Relaxed structures: CdO

In CdO, one O atom in 16 was replaced by N, F or Cl. All runs used one cell of 32 atoms, in which the atoms and the lattice relaxed.

Cl substituting for O in CdO (Fm-3m), 1 in 16, relaxed in PBE (VASP):
{"group": "Im-3m", "cell": {"a": 9.694}, "sites": [["Cd", "8c", 0.25, 0.25, 0.25], ["Cd", "12d", 0, 0.25, 0.5], ["Cd", "12e", 0, 0, 0.2701], ["Cl", "2a", 0, 0, 0], ["O", "6b", 0, 0, 0.5], ["O", "24h", 0, 0.2498, 0.2498]]}
